Computed properties of CsRb3Ni2Bi4 (Amm2)

CsRb3Ni2Bi4 was derived from Cs2PdBi2 (Cmcm) by replacing Pd by Ni, then replacing 75% of the Cs by Rb in an ordered pattern.

How was it computed?
The geometry is from r2SCAN (VASP, 450 eV cutoff) under symmetry constraints. Single-point runs followed with the hybrid HSE06 (VASP). Values from PBEsol (VASP) follow a separate relaxation.

Computing times, on virtual CPUs of a shared AMD EPYC server
Method | k-points | One run
r2SCAN (VASP) | 4×4×4 | not given
r2SCAN (GPAW) | 4×4×4 | 15 min on 8 CPUs
PBEsol (VASP) | 4×4×4 | not given
HSE06 (VASP) | 2×2×2 | not given
One run is the wall time to compute the 10-atom cell from scratch, at fixed geometry with those k-points, plus any analysis of its bands, orbitals and charges, which differs between methods.

The properties listed below are for a state with no moment on Ni. Spin-orbit coupling is left out of the properties listed below, though the crystal holds Bi.

What does the calculation predict?
Method | Band gap (eV) | Formation energy (eV/atom) | Volume per atom (Å³)
r2SCAN | 0.14 | −0.315 | 36.94
HSE06 | 0.73 | n/a | n/a
PBEsol | 0.00 | −0.220 | 35.37

The r2SCAN gap is so narrow that the bands may be crossed or inverted.

What is known of its stability?
At 0 K, the machine-learned potential PET-OMat-S+D3(BJ) finds no imaginary vibration in a supercell of 80 atoms. Its r2SCAN energy of mixing from Cs2NiBi2 and Rb2NiBi2 in the Cmcm structure is −5 meV/atom.

Where are the atoms?
The crystal is orthorhombic (Amm2). Its primitive cell in JSON:
{"lattice_angstrom": [[3.8528, -7.2496, 0.0], [3.8528, 7.2496, 0.0], [0.0, 0.0, 6.6122]], "species": ["Ni", "Ni", "Rb", "Rb", "Rb", "Cs", "Bi", "Bi", "Bi", "Bi"], "fractional": [[0.0001, 0.9999, 0.9972], [0.0001, 0.9999, 0.5028], [0.8054, 0.1946, 0.25], [0.195, 0.805, 0.75], [0.3869, 0.6131, 0.25], [0.6176, 0.3824, 0.75], [0.2859, 0.0985, 0.25], [0.711, 0.9035, 0.75], [0.0965, 0.289, 0.75], [0.9015, 0.7141, 0.25]]}